Ga4Al3N5AsP (Cm)

Ga4Al3N5AsP was derived from Ga4Al3N5P2 (Cm; itself made from GaN by substitution) by replacing 50% of the P by As in an ordered pattern.

Method
The geometry is from r2SCAN (our DFT code, 500 eV cutoff) under symmetry constraints. Values from PBEsol (our DFT code) and the machine-learned potential PET-MAD-S 1.6 follow a separate relaxation.

Computing times, on virtual CPUs of a shared AMD EPYC server
Method | k-points | One run
r2SCAN (our DFT code) | 9×7×9 | 3.6 min on 2 CPUs
r2SCAN (VASP) | 9×7×9 | not given
PBEsol (our DFT code) | 9×7×9 | 4 min on 1 CPU
r2SCAN+D3(BJ) (VASP) | 9×7×9 | not given
mTASK (VASP) | 9×7×9 | not given
HISS (our DFT code) | 5×4×5 | 3.5 min on 2 CPUs
HSE06 (our DFT code) | 9×7×9 | 4.6 min on 16 CPUs
PET-MAD-S 1.6 | n/a | under 1 s on 1 CPU
One run is the wall time to compute the 14-atom cell from scratch, at fixed geometry with those k-points, plus any analysis of its bands, orbitals and charges, which differs between methods.

The formation energy's elemental references include orthorhombic P. The density of states is a broadened average over interpolated bands, and can be 20% or more from the value at the Fermi level itself.

Structure
Monoclinic, Cm (No. 8), with a = 24.779 Å, b = 3.346 Å, c = 4.615 Å, β = 100.4°
N 2a (0.3409, 0, 0.598), 2a (0.7802, 0, 0.016), 2a (0.2149, 0, 0.451), 2a (0.6515, 0, 0.894), 2a (0.0875, 0, 0.335)
Al 2a (0.0159, 0, 0.109), 2a (0.4095, 0, 0.474), 2a (0.8400, 0, 0.812)
As 2a (0.5041, 0, 0.747)
P 2a (0.9215, 0, 0.160)
Ga 2a (0.2796, 0, 0.257), 2a (0.7152, 0, 0.695), 2a (0.1501, 0, 0.131), 2a (0.5890, 0, 0.571)

Stability
At 0 K, PET-MAD-S 1.6 finds no imaginary vibration in a supercell of 56 atoms.

Properties
Property | Method and value
Formation energy (eV/atom) | r2SCAN gives −0.637, PBEsol gives −0.558, PET-MAD-S 1.6 gives −0.659
Volume per atom (Å³) | r2SCAN gives 13.44, PBEsol gives 13.32, PET-MAD-S 1.6 gives 13.39
Bulk modulus (GPa) | PET-MAD-S 1.6 gives 139
Density of states within 0.4 eV of E_F (states/eV per atom) | r2SCAN gives 0.05, PBEsol gives 0.07

It has no band gap in r2SCAN. It has none in HSE06 either.